Relaxed structures from a DFT study of interstitial Si in BeO (P63mc)

They can include metastable forms and reference structures, such as a clean host or a free molecule. Learned potentials proposed many of the starting structures, and made any amorphous part.

A periodic cell (Be112O112Si, charge +4), relaxed in r2SCAN with forces of up to 0.14 eV/Å left:
225
Lattice="-1.3454 11.6517 -4.3705 -9.4179 6.991 4.3705 9.4179 -2.3303 8.741" pbc="T T T"
Be -1.281 9.988 -3.109
Be -2.787 12.508 -3.061
O -1.339 8.488 -2.815
O -4.091 13.243 -2.808
O -2.579 10.935 -2.663
O -0.115 10.945 -2.562
Si -1.323 11.651 -1.442
O -0.003 3.138 -0.562
O -2.674 7.794 -0.553
O -1.345 5.447 -0.539
O -0.011 7.791 -0.546
O -4.027 10.104 -0.512
O 1.339 10.094 -0.494
O -5.35 12.431 -0.547
O -2.571 12.36 -0.461
O -6.718 14.756 -0.535
Be 0.001 1.621 -0.415
O -1.351 10.233 -0.445
Be -1.362 3.918 -0.001
Be -2.684 6.223 -0.005
Be -0.002 6.222 0.002
Be -4.027 8.535 0.006
Be -1.342 8.528 -0.002
Be 1.351 8.524 0.02
Be -5.388 10.886 0.007
Be -6.72 13.206 -0.001
Be -4.05 13.22 -0.004
Be -8.057 15.515 0
Be -5.377 15.532 0.003
Be -2.786 10.819 0.189
Be 0.098 10.813 0.202
Be 1.456 0.792 1.253
O -4.03 3.892 1.648
O -5.362 6.215 1.63
O -2.679 6.216 1.645
O -4.027 8.547 1.647
O 4.021 8.541 1.643
O -6.709 8.558 1.645
O -1.341 8.558 1.641
O -8.069 10.887 1.633
O -5.376 10.884 1.648
O -9.412 13.207 1.645
O -6.724 13.214 1.645
O -4.021 13.204 1.64
O -8.092 15.567 1.647
O -1.327 3.854 1.65
O 1.326 3.853 1.651
O -0.001 6.211 1.651
O 2.682 6.205 1.653
O 1.343 8.54 1.663
O -2.708 10.87 1.743
O 2.681 10.876 1.653
O -5.384 15.537 1.651
O 0.008 1.42 1.754
O 0.012 10.864 1.751
O -1.35 13.233 1.757
Be -2.691 3.13 2.185
Be 0.003 3.134 2.246
Be 2.685 3.114 2.184
Be -4.007 5.44 2.185
Be -1.338 5.444 2.189
Be 1.34 5.44 2.19
Be 4.017 5.427 2.189
Be -5.342 7.759 2.161
Be -2.677 7.767 2.188
Be 0.001 7.763 2.195
Be 2.674 7.753 2.189
Be -6.719 10.143 2.16
Be -4.059 10.086 2.233
Be 1.365 10.076 2.239
Be 4.002 10.09 2.161
Be -8.066 12.446 2.182
Be -5.381 12.44 2.183
Be -2.709 12.434 2.249
Be 0.012 12.432 2.248
Be -9.404 14.749 2.182
Be -6.725 14.761 2.183
Be -4.042 14.762 2.186
Be -8.056 17.077 2.246
Be -1.348 10.079 2.251
Be -8.024 6.188 3.636
O 3.997 0.771 3.822
O -2.673 3.09 3.827
O 2.668 3.084 3.83
O 5.362 3.093 3.832
O -6.694 5.42 3.8
O -4.029 5.432 3.837
O -1.344 5.43 3.84
O 1.344 5.428 3.843
O 4.026 5.429 3.842
O -5.348 7.759 3.802
O -2.677 7.762 3.835
O 0 7.759 3.843
O 2.691 7.76 3.842
O 5.363 7.757 3.821
O -6.719 10.135 3.804
O 4.002 10.092 3.808
O -8.076 12.437 3.836
O -5.38 12.441 3.831
O -6.736 14.76 3.83
O -4.039 14.763 3.843
O 1.228 0.715 3.945
O -0.003 3.106 3.879
O -8.059 7.778 3.937
O -4.051 10.09 3.859
O -1.349 10.086 3.868
O 1.345 10.085 3.863
O -2.699 12.43 3.871
O 0.002 12.428 3.87
Be 6.668 8.51 4.09
Be -6.54 8.654 4.292
Be 4.041 -0.775 4.382
Be 2.696 1.56 4.369
Be 5.362 1.552 4.361
Be -1.356 3.904 4.393
Be 1.353 3.9 4.393
Be 4.028 3.874 4.368
Be -5.355 6.209 4.371
Be -2.684 6.213 4.373
Be 0 6.212 4.377
Be 2.684 6.21 4.375
Be 5.36 6.182 4.369
Be -3.995 8.537 4.378
Be -1.338 8.531 4.389
Be 1.34 8.529 4.383
Be 4.003 8.542 4.372
Be -8.061 10.907 4.372
Be -5.367 10.91 4.38
Be -2.696 10.859 4.388
Be -0.003 10.855 4.388
Be 2.656 10.878 4.378
Be -6.729 13.21 4.371
Be -4.05 13.206 4.375
Be -1.349 13.178 4.371
Be 1.352 13.193 4.369
Be -5.4 15.536 4.36
Be -0.001 1.67 4.57
O -6.679 8.566 5.925
O 6.713 -0.77 6.023
O 2.674 1.551 6.02
O 5.364 1.558 6.008
O -1.346 3.89 6.047
O 4.028 3.886 6.02
O 6.718 3.887 6.013
O -5.42 6.211 6.019
O -2.697 6.211 6.027
O 0.001 6.21 6.04
O 2.694 6.216 6.033
O 5.398 6.241 6.017
O -4.039 8.531 6.021
O -1.344 8.534 6.034
O 1.353 8.537 6.029
O 4.072 8.547 6.021
O -5.395 10.874 6.024
O -2.7 10.859 6.024
O 0.001 10.861 6.025
O 2.693 10.868 6.023
O -4.05 13.201 6.022
O -1.351 13.189 6.033
O 1.359 13.19 6.011
O 1.343 3.89 6.053
O -2.705 15.54 6.068
Be -1.396 14.701 6.397
Be 6.708 0.814 6.523
Be 5.375 3.111 6.546
Be 8.067 3.125 6.547
Be 4.035 5.436 6.548
Be 6.719 5.431 6.547
Be -2.726 12.391 6.535
Be 0.024 12.392 6.535
Be -4.104 14.727 6.522
Be 4.032 0.777 6.553
Be -0.006 3.142 6.606
Be 2.694 3.108 6.553
Be -4.038 5.435 6.552
Be -1.353 5.448 6.555
Be 1.348 5.451 6.552
Be -5.371 7.757 6.551
Be -2.691 7.766 6.556
Be 0.001 7.769 6.555
Be 2.69 7.768 6.552
Be 5.361 7.752 6.603
Be -4.046 10.086 6.553
Be -1.349 10.085 6.555
Be 1.346 10.088 6.556
Be 4.023 10.093 6.554
Be 2.71 12.411 6.556
O 4.035 0.78 8.204
O 6.712 0.815 8.173
O 2.686 3.113 8.229
O 5.383 3.124 8.197
O -4.049 5.44 8.204
O -1.351 5.444 8.237
O 4.049 5.446 8.2
O -2.705 7.768 8.207
O 0.001 7.764 8.219
O 2.705 7.774 8.202
O -1.347 10.096 8.206
O 1.361 10.091 8.203
O -2.718 12.396 8.179
O 0.025 12.399 8.176
O 8.056 -1.54 8.313
O 0.003 3.126 8.277
O 1.348 5.438 8.258
O -1.345 14.742 8.309
Be 6.543 -0.666 8.661
Be 5.361 1.591 8.736
Be -1.375 3.891 8.714
Be 1.362 3.884 8.664
Be 4.055 3.895 8.721
Be -2.72 6.23 8.716
Be -0.012 6.234 8.7
Be 2.725 6.236 8.713
Be -1.358 8.55 8.722
Be 1.355 8.551 8.722
Be -2.713 10.834 8.734
Be 0.018 10.837 8.735
Be -1.347 12.987 8.661
O -1.355 8.558 10.376
O -0.009 6.221 10.455
O 1.338 3.89 10.576
Be 1.381 5.503 10.74
Be -1.396 5.456 10.786
Be 2.813 3.039 10.882
Be -0.006 7.857 10.875

A periodic cell (Be112O112Si), relaxed in r2SCAN:
225
Lattice="-1.3454 11.6517 -4.3705 -9.4179 6.991 4.3705 9.4179 -2.3303 8.741" pbc="T T T"
O -1.346 8.548 -2.701
O -2.693 10.871 -2.725
O 0.001 10.871 -2.725
O -4.034 13.196 -2.739
Be -1.346 10.097 -2.199
Be -2.687 12.439 -2.223
O -2.71 7.745 -0.57
O 0.017 7.742 -0.57
O -4.059 10.086 -0.579
O 1.368 10.082 -0.579
O -2.693 12.456 -0.591
O 0.001 3.101 -0.544
O -1.346 5.423 -0.548
O -1.346 10.101 -0.531
O -5.375 12.415 -0.535
O -6.739 14.73 -0.533
Be -1.346 8.475 -0.078
Be -2.757 10.917 -0.119
Be 0.066 10.915 -0.12
Be 0 1.552 -0.018
Be -1.345 3.872 -0.011
Be -2.692 6.191 -0.018
Be 0.001 6.188 -0.017
Be -4.031 8.544 -0.015
Be 1.339 8.537 -0.015
Be -5.388 10.866 -0.004
Be 2.691 10.872 -0.003
Be -6.72 13.189 0.022
Be -4.042 13.203 -0.01
Be -8.064 15.539 0.013
Be -5.403 15.494 0
O -1.346 8.422 1.518
O -2.787 10.964 1.473
O 0.096 10.964 1.472
O 0.002 1.549 1.622
O -4.035 3.866 1.642
O -1.348 3.856 1.64
O 1.337 3.861 1.639
O -2.696 6.163 1.63
O 0.004 6.16 1.631
O 1.322 8.548 1.649
O -4.015 8.552 1.649
Be -1.346 10.246 1.632
O -9.418 13.193 1.642
O -4.057 13.225 1.639
O -1.345 13.203 1.641
O -8.061 15.53 1.647
O -5.366 6.228 1.655
O 2.673 6.215 1.654
O -6.72 8.542 1.653
O 4.015 8.557 1.655
O -8.069 10.86 1.665
O -5.384 10.869 1.657
O 2.686 10.874 1.656
O -6.725 13.199 1.665
O -5.393 15.527 1.652
Be 1.348 0.786 2.149
Be -2.694 3.092 2.176
Be -0.003 3.093 2.174
Be 2.671 3.095 2.181
Be -4.042 5.409 2.179
Be -1.347 5.398 2.176
Be 1.347 5.404 2.181
Be 4.02 5.444 2.19
Be -2.697 7.699 2.157
Be 0.004 7.697 2.157
Be -5.367 7.777 2.187
Be 2.673 7.772 2.189
Be -6.722 10.091 2.187
Be -4.011 10.12 2.156
Be 1.318 10.118 2.155
Be 4.025 10.102 2.184
Be -8.074 12.418 2.18
Be -5.384 12.428 2.188
Be -2.715 12.456 2.165
Be 0.024 12.457 2.165
Be -9.407 14.743 2.163
Be -6.728 14.75 2.193
Be -4.049 14.766 2.185
Be -8.058 17.079 2.158
Si -1.344 9.742 3.511
O 1.35 0.804 3.78
O 4.03 0.764 3.835
O -2.702 3.088 3.828
O 0.001 3.089 3.829
O 2.695 3.092 3.833
O -6.726 5.445 3.84
O -4.074 5.364 3.829
O -1.348 5.371 3.836
O 1.379 5.363 3.833
O 4.036 5.435 3.838
O -2.784 7.559 3.832
O 0.09 7.558 3.832
O -8.069 7.769 3.832
O -5.376 7.774 3.835
O 2.684 7.768 3.838
O 5.37 7.78 3.841
O -6.712 10.091 3.833
O 4.018 10.097 3.831
O -8.07 12.413 3.831
O -5.389 12.43 3.845
O -2.767 12.544 3.825
O 0.073 12.543 3.825
O -6.732 14.754 3.843
O -4.062 14.803 3.836
O 5.344 3.085 3.89
O -3.948 10.119 3.851
O 1.253 10.116 3.851
Be 0.002 1.549 4.348
Be 5.37 1.541 4.393
Be 2.7 1.555 4.36
Be -1.349 3.841 4.371
Be 1.358 3.842 4.374
Be 4.026 3.882 4.39
Be -2.739 6.082 4.38
Be 0.044 6.081 4.381
Be -8.072 6.217 4.365
Be -5.379 6.208 4.363
Be 2.689 6.201 4.369
Be 5.367 6.224 4.384
Be -6.718 8.539 4.363
Be -4.009 8.509 4.388
Be 1.316 8.505 4.389
Be 4.022 8.544 4.369
Be 6.722 8.547 4.365
Be -8.073 10.862 4.361
Be -5.397 10.876 4.378
Be 2.701 10.875 4.377
Be 5.377 10.872 4.359
Be -6.74 13.201 4.374
Be -1.347 13.218 4.385
Be -4.084 13.284 4.374
Be -5.401 15.553 4.377
Be -1.347 8.071 4.491
Be 0.189 11.15 4.616
Be -2.884 11.15 4.615
O -1.347 10.806 4.715
O 6.723 -0.782 6.026
O 5.379 1.544 6.035
O 2.71 1.578 6.01
O -1.348 3.866 6.025
O 1.346 3.869 6.027
O 4.034 3.893 6.031
O 6.726 3.875 6.012
O -5.375 6.211 6.009
O -2.698 6.177 6.035
O 0.004 6.176 6.036
O 2.685 6.207 6.022
O 5.368 6.213 6.018
O -6.721 8.538 6.007
O -4.038 8.541 6.036
O 1.343 8.537 6.036
O 4.028 8.539 6.014
O -5.431 10.873 6.022
O 2.733 10.864 6.02
O 1.375 13.249 6.034
O -4.071 13.252 6.033
O -2.697 15.538 6.027
O -1.347 8.468 6.078
O -1.348 13.203 6.051
O -2.907 10.972 6.218
O 0.213 10.97 6.218
Be -1.348 10.166 6.399
Be 5.382 3.104 6.549
Be 8.071 3.1 6.54
Be 6.714 5.424 6.533
Be 5.366 7.758 6.53
Be 4.035 0.779 6.557
Be 6.73 0.774 6.55
Be -0.001 3.101 6.563
Be 2.699 3.118 6.56
Be -4.044 5.424 6.562
Be -1.347 5.417 6.569
Be 1.349 5.421 6.568
Be 4.032 5.439 6.56
Be -2.705 7.749 6.595
Be 0.01 7.747 6.596
Be -5.382 7.758 6.551
Be 2.687 7.757 6.558
Be -4.119 10.09 6.633
Be 1.423 10.084 6.634
Be 4.055 10.088 6.552
Be 2.697 12.421 6.558
Be -2.737 12.491 6.646
Be 0.04 12.489 6.647
Be -4.057 14.784 6.564
Be -1.347 14.763 6.561
O 8.067 -1.555 8.201
O 4.039 0.776 8.213
O 6.728 0.769 8.2
O -0.002 3.123 8.216
O 2.713 3.15 8.21
O 5.38 3.098 8.201
O -4.045 5.442 8.211
O -1.347 5.44 8.216
O 1.348 5.438 8.215
O 4.042 5.445 8.21
O -2.705 7.76 8.228
O 0.009 7.759 8.229
O 2.693 7.757 8.211
O -1.348 10.108 8.181
O -1.348 14.771 8.213
O 1.378 10.068 8.262
O -2.697 12.467 8.262
O -0.001 12.464 8.263
Be 5.389 1.547 8.736
Be 2.735 1.631 8.745
Be -1.35 3.894 8.747
Be 1.347 3.893 8.747
Be 4.053 3.902 8.743
Be 2.695 6.211 8.745
Be -1.348 8.561 8.719
Be -2.691 10.868 8.721
Be -0.004 10.865 8.722
Be -2.694 6.212 8.75
Be 0 6.211 8.751
Be 1.352 8.527 8.765
Be -1.348 13.224 8.772
O 1.347 3.887 10.397
O 0 6.208 10.397
O -1.346 8.54 10.383
Be 2.705 3.131 10.933
Be -1.348 5.436 10.925
Be 1.349 5.438 10.926
Be -0.004 7.764 10.919

A periodic cell (Be112O112Si, charge -2), relaxed in r2SCAN with forces of up to 0.13 eV/Å left:
225
Lattice="-1.3454 11.6517 -4.3705 -9.4179 6.991 4.3705 9.4179 -2.3303 8.741" pbc="T T T"
O -1.335 8.575 -2.726
O -2.693 10.858 -2.707
O 0.009 10.863 -2.704
O -4.058 13.124 -2.659
Be -1.341 10.095 -2.168
Be -2.691 12.401 -2.157
O 0.096 7.903 -0.556
O 0.065 2.933 -0.533
O -2.809 7.913 -0.533
O -1.347 10.111 -0.522
O 1.375 10.141 -0.527
O -4.073 10.16 -0.529
O -5.402 12.432 -0.518
O -2.687 12.43 -0.507
O -6.746 14.749 -0.524
Si -1.417 5.395 -0.382
Be 0.262 6.366 -0.071
Be 0.034 1.454 0.01
Be -1.366 8.505 -0.007
Be -4.107 8.625 0.007
Be 1.395 8.612 0.005
Be -5.407 10.897 0.011
Be -2.695 10.875 0.007
Be 0.004 10.873 0.006
Be -6.738 13.205 0.003
Be -4.045 13.194 0.027
Be -1.336 13.194 0.03
Be -8.078 15.53 0.005
Be -5.404 15.526 0.035
Be -9.411 17.836 0.015
Be -1.307 3.528 0.249
Be -2.98 6.426 0.247
O -9.376 13.232 1.529
O 0.037 6.235 1.636
O 4.039 8.547 1.648
O -8.043 10.871 1.642
O -6.716 13.217 1.642
O -8.059 15.543 1.645
O 0.018 1.492 1.678
O -4.04 3.881 1.72
O 1.331 3.87 1.661
O -5.463 6.237 1.71
O 2.707 6.215 1.651
O -1.363 8.54 1.658
O -6.745 8.553 1.662
O -4.081 8.592 1.675
O 1.355 8.558 1.655
O -5.39 10.89 1.661
O -2.694 10.876 1.659
O 0.001 10.872 1.655
O 2.692 10.873 1.656
O -4.032 13.2 1.668
O -1.344 13.196 1.67
O -5.383 15.538 1.675
O -1.343 3.672 1.867
O -2.874 6.321 1.865
Be -1.44 5.382 1.956
Be 1.358 0.755 2.204
Be 2.686 3.113 2.188
Be 1.333 5.43 2.176
Be 4.038 5.439 2.188
Be -5.408 7.783 2.211
Be -0.011 7.758 2.174
Be 2.693 7.768 2.178
Be -6.731 10.104 2.198
Be -4.053 10.121 2.196
Be -1.344 10.092 2.177
Be 1.356 10.104 2.187
Be 4.059 10.119 2.187
Be -8.081 12.427 2.17
Be -5.385 12.437 2.189
Be -2.687 12.426 2.191
Be 0.011 12.429 2.188
Be -9.424 14.755 2.172
Be -6.725 14.763 2.192
Be -4.031 14.764 2.185
Be -8.064 17.088 2.196
Be -2.726 3.033 2.267
Be 0.031 3.04 2.27
Be -4.119 5.443 2.265
Be -2.735 7.828 2.263
O 4.031 0.786 3.82
O 2.698 3.107 3.841
O 5.369 3.113 3.785
O -1.363 5.425 3.816
O 1.343 5.421 3.828
O 4.035 5.436 3.833
O -8.039 7.707 3.843
O 2.68 7.749 3.825
O -0.008 7.767 3.827
O 5.367 7.767 3.829
O 4.008 10.046 3.841
O -6.72 10.092 3.843
O -4.039 10.111 3.842
O -1.342 10.104 3.829
O 1.344 10.099 3.831
O -7.909 12.445 3.813
O -5.334 12.435 3.833
O -2.676 12.431 3.834
O 0.008 12.428 3.833
O -6.694 14.781 3.843
O -4.027 14.767 3.834
O 1.352 0.773 3.853
O -2.728 3.081 3.904
O 0.032 3.081 3.898
O -6.735 5.421 3.854
O -4.079 5.42 3.9
O -5.383 7.772 3.858
O -2.699 7.808 3.889
Be -1.351 3.888 4.348
Be -2.69 6.204 4.343
Be -0.027 6.188 4.325
Be 1.343 8.538 4.347
Be 4.055 -0.748 4.38
Be 2.7 1.558 4.381
Be 5.383 1.56 4.362
Be 1.36 3.878 4.39
Be 4.053 3.879 4.403
Be -5.397 6.214 4.398
Be 2.679 6.2 4.365
Be 5.371 6.224 4.361
Be -6.731 8.544 4.38
Be 4.013 8.522 4.367
Be 6.724 8.514 4.377
Be -4.047 8.558 4.388
Be -1.342 8.551 4.372
Be 5.354 10.766 4.416
Be -8.118 10.877 4.365
Be -5.389 10.881 4.369
Be -2.689 10.878 4.36
Be 0.006 10.879 4.356
Be 2.701 10.882 4.363
Be -6.647 13.217 4.373
Be -4.017 13.215 4.361
Be -1.333 13.211 4.354
Be -5.363 15.557 4.374
O 6.683 4.126 5.767
O 6.741 -0.784 6.032
O 5.324 1.523 5.956
O 2.683 1.555 6.027
O -1.346 3.883 6.02
O 1.347 3.884 6.03
O 4.033 3.898 6.033
O -5.384 6.221 6.037
O -2.692 6.211 6.009
O -0.006 6.196 5.985
O 2.673 6.213 6.014
O 5.341 6.267 6.008
O -6.732 8.546 6.03
O -1.338 8.546 6.008
O 1.35 8.545 5.985
O 4.009 8.536 6.021
O -4.048 8.552 6.018
O -5.392 10.883 6.011
O -2.693 10.882 5.999
O 0.005 10.878 6.001
O 2.69 10.875 6.019
O -4.042 13.214 5.999
O -1.337 13.212 5.99
O 1.347 13.205 6.02
O -2.695 15.524 6.017
Be 8.017 3.076 6.126
Be 0 3.111 6.549
Be -1.349 5.438 6.543
Be 1.338 5.432 6.546
Be 6.702 5.492 6.532
Be 0.021 7.745 6.499
Be -2.699 7.761 6.531
Be 2.679 7.757 6.547
Be -4.05 10.102 6.538
Be -1.343 10.101 6.524
Be 1.351 10.092 6.528
Be 0.002 12.437 6.531
Be -2.69 12.457 6.507
Be -4.041 14.765 6.55
Be 4.055 0.789 6.553
Be 6.808 0.967 6.648
Be 2.718 3.116 6.562
Be 5.586 3.084 6.65
Be -4.029 5.446 6.564
Be 4.03 5.428 6.557
Be -5.387 7.774 6.561
Be 5.359 7.782 6.558
Be 4.014 10.072 6.574
Be 2.687 12.426 6.565
Be -1.355 14.758 6.552
O 6.997 2.486 7.135
O 0.056 7.73 8.106
O -2.696 12.498 8.111
O 8.079 -1.617 8.224
O 4.045 0.78 8.215
O -0.014 3.11 8.199
O 2.634 3.109 8.214
O -1.345 5.442 8.199
O 1.338 5.428 8.199
O -4.026 5.453 8.213
O 3.984 5.476 8.222
O -2.697 7.762 8.154
O 2.685 7.775 8.201
O -1.342 10.104 8.153
O 1.353 10.086 8.168
O -0.004 12.443 8.17
O -1.342 14.752 8.205
O 6.699 0.585 8.347
O 5.202 3.179 8.348
Be -1.301 8.476 8.609
Be -2.73 10.951 8.612
Be 2.708 1.56 8.736
Be -1.348 3.894 8.738
Be 1.319 3.88 8.739
Be 0.004 6.204 8.728
Be 2.662 6.229 8.745
Be 1.342 8.538 8.723
Be 0.023 10.889 8.666
Be -1.352 13.207 8.726
Be 5.429 1.58 8.802
Be 3.929 3.915 8.786
Be -2.682 6.239 8.771
O -1.159 8.388 10.135
O 1.328 3.867 10.393
O 0.025 6.155 10.377
Be 2.66 3.102 10.946
Be -1.354 5.441 10.929
Be 1.346 5.413 10.93
Be 0.033 7.721 10.902

A periodic cell (Be112O112Si, charge -4), relaxed in r2SCAN:
225
Lattice="-1.3454 11.6517 -4.3705 -9.4179 6.991 4.3705 9.4179 -2.3303 8.741" pbc="T T T"
O -1.846 11.276 -2.947
O -4.007 13.224 -2.761
O -1.335 8.557 -2.74
O 0.308 10.848 -2.726
Be -1.137 10.145 -2.256
Be -2.756 12.253 -2.197
O -3.741 11.004 -1.829
O -1.363 10.093 -0.607
O 0.043 3.201 -0.55
O -1.335 5.451 -0.533
O -2.688 7.75 -0.506
O -0.008 7.781 -0.549
O 1.368 10.083 -0.527
Be -2.906 10.83 -0.503
O -5.357 12.402 -0.467
O -2.645 12.511 -0.493
O -6.707 14.748 -0.542
Be 0.076 1.658 0.043
Be -1.336 3.887 0
Be -2.68 6.206 0.009
Be 0.006 6.235 -0.006
Be 1.341 8.547 -0.009
Be -1.371 8.577 -0.012
Be -0.044 10.873 -0.024
Be 2.69 10.869 0.005
Be -6.704 13.187 -0.04
Be -3.998 13.2 0.024
Be -8.053 15.524 -0.018
Be -4.06 8.443 0.097
O -4.11 9.976 0.102
Be -5.427 10.844 0.095
O 3.966 8.593 1.507
O 0.19 1.784 1.623
O -4.036 3.878 1.644
O -1.335 3.911 1.648
O 0.006 6.236 1.645
O 2.71 6.251 1.648
O -1.362 8.548 1.645
O 1.317 8.554 1.627
O -0.013 10.872 1.632
O 2.671 10.889 1.633
O -9.419 13.205 1.648
O -6.731 13.21 1.634
O -1.325 13.217 1.646
O -8.039 15.51 1.637
O -5.362 15.526 1.634
O 1.395 3.981 1.662
O -5.377 6.183 1.657
O -2.671 6.189 1.657
O -6.71 8.55 1.673
O -8.086 10.889 1.657
O -5.475 10.914 1.74
O -4.033 13.205 1.667
O -4.033 8.389 1.759
Be -4.006 10.081 1.772
O -2.652 10.895 1.8
Be 1.342 0.784 2.132
Be -2.68 3.069 2.16
Be 2.702 3.121 2.18
Be 0.048 3.182 2.193
Be -4.024 5.414 2.179
Be -1.333 5.434 2.179
Be 1.377 5.489 2.196
Be 4.061 5.456 2.195
Be -5.382 7.732 2.236
Be -2.681 7.738 2.222
Be -0.019 7.788 2.175
Be 2.696 7.799 2.179
Be -6.741 10.106 2.234
Be -1.379 10.114 2.194
Be 1.323 10.107 2.174
Be 4.026 10.091 2.193
Be -8.066 12.441 2.179
Be -5.393 12.431 2.197
Be -2.674 12.396 2.177
Be -0.015 12.416 2.175
Be -6.718 14.738 2.155
Be -4.024 14.745 2.167
Be -9.418 14.769 2.162
Be -7.932 17.057 2.201
O 1.345 0.76 3.816
O 4.035 0.761 3.837
O -2.681 3.106 3.829
O 0.02 3.147 3.848
O 2.67 3.068 3.837
O 5.379 3.064 3.847
O 3.983 5.311 3.842
O -6.624 5.421 3.82
O -3.996 5.427 3.827
O -1.334 5.435 3.83
O 1.347 5.454 3.841
O -8.012 7.788 3.833
O -0.066 7.764 3.824
O 2.514 7.791 3.798
O 1.285 10.113 3.819
O 3.912 10.258 3.803
O -5.394 12.441 3.826
O -2.678 12.443 3.831
O -0.016 12.429 3.832
O -8.058 12.468 3.831
O -6.736 14.759 3.793
O -4.032 14.77 3.8
O -5.375 7.75 3.87
O -2.687 7.751 3.861
Si 5.458 7.861 3.883
O -6.734 10.109 3.869
O -4.053 10.086 3.914
O -1.35 10.082 3.865
Be -4.019 3.868 4.348
Be -2.726 10.861 4.335
Be -4.03 13.179 4.314
Be -5.405 15.555 4.301
Be 2.671 1.524 4.352
Be 5.376 1.531 4.375
Be 0.012 1.558 4.354
Be 4.008 3.819 4.375
Be -1.335 3.878 4.353
Be 1.355 3.899 4.364
Be -7.935 6.218 4.386
Be -5.328 6.203 4.378
Be -2.67 6.209 4.366
Be 0.004 6.22 4.36
Be 2.725 6.253 4.368
Be -1.376 8.548 4.382
Be -6.702 8.556 4.396
Be -4.037 8.57 4.363
Be 1.245 8.561 4.369
Be 3.743 8.721 4.42
Be 7.143 8.759 4.383
Be 5.391 10.813 4.356
Be -8.051 10.924 4.391
Be -5.355 10.867 4.365
Be -0.034 10.878 4.382
Be 2.62 10.951 4.407
Be -6.71 13.225 4.371
Be -1.359 13.205 4.365
Be 1.318 13.218 4.377
Be 5.382 5.969 4.46
Be 5.118 7.704 5.881
O -4.038 13.151 5.899
O -2.61 15.586 5.868
O 6.726 -0.778 6.004
O 2.675 1.538 6.009
O 5.379 1.54 6.023
O 4.011 3.828 6.036
O -1.338 3.881 6.007
O 1.35 3.886 6.014
O 6.738 3.852 6.038
O -5.277 6.202 6.021
O -2.661 6.206 6.01
O -0.008 6.21 6.01
O 2.662 6.202 6.035
O -4.027 8.532 6.041
O -1.391 8.537 6.032
O 1.191 8.546 6.022
O -6.666 8.563 6.029
O 3.605 8.636 5.987
O -5.379 10.883 6.034
O -2.7 10.869 6.026
O -0.059 10.885 6.029
O 2.523 10.976 5.979
O -1.357 13.212 6.008
O 1.31 13.239 6.019
O 5.329 6.04 6.131
Be -4.035 14.774 6.288
Be 0.013 3.094 6.531
Be -3.984 5.43 6.54
Be -1.333 5.435 6.534
Be 1.338 5.432 6.545
Be -4.038 10.099 6.542
Be 1.333 10.122 6.534
Be 2.671 12.409 6.537
Be -1.329 14.773 6.528
Be 4.022 0.775 6.557
Be 6.727 0.763 6.571
Be 2.676 3.08 6.553
Be 5.381 3.095 6.565
Be 8.077 3.101 6.561
Be 3.994 5.386 6.61
Be 6.723 5.447 6.588
Be -5.361 7.763 6.553
Be -2.706 7.762 6.559
Be -0.066 7.768 6.562
Be 2.531 7.772 6.586
Be -1.373 10.102 6.555
Be -2.714 12.437 6.558
Be -0.018 12.435 6.558
Be 4.463 9.717 6.723
O 8.204 -1.343 8.129
O -1.091 14.747 8.114
O 3.999 0.843 8.19
O 6.728 0.806 8.2
O 0.02 3.105 8.164
O 2.674 3.105 8.198
O 5.383 3.11 8.215
O 1.337 5.437 8.195
O -4.023 5.452 8.171
O -1.339 5.457 8.164
O 2.646 7.748 8.24
O -2.694 7.753 8.212
O -0.017 7.758 8.211
O -1.329 10.049 8.214
O 1.347 10.087 8.207
O -2.638 12.285 8.206
O 0.02 12.41 8.204
O 3.995 5.392 8.253
Be 5.381 1.544 8.74
Be -1.31 3.902 8.667
Be 1.346 3.891 8.73
Be -2.687 6.205 8.739
Be 0.006 6.215 8.737
Be 0.006 10.871 8.73
Be -1.38 13.246 8.713
Be 4.021 3.856 8.758
Be 2.682 6.207 8.769
Be -1.347 8.523 8.751
Be 1.329 8.548 8.753
Be -2.665 10.808 8.751
O 1.38 3.911 10.356
O 0.035 6.24 10.362
O -1.348 8.537 10.395
Be 2.695 3.106 10.927
Be -1.324 5.443 10.916
Be 1.36 5.446 10.934
Be 0.006 7.778 10.935
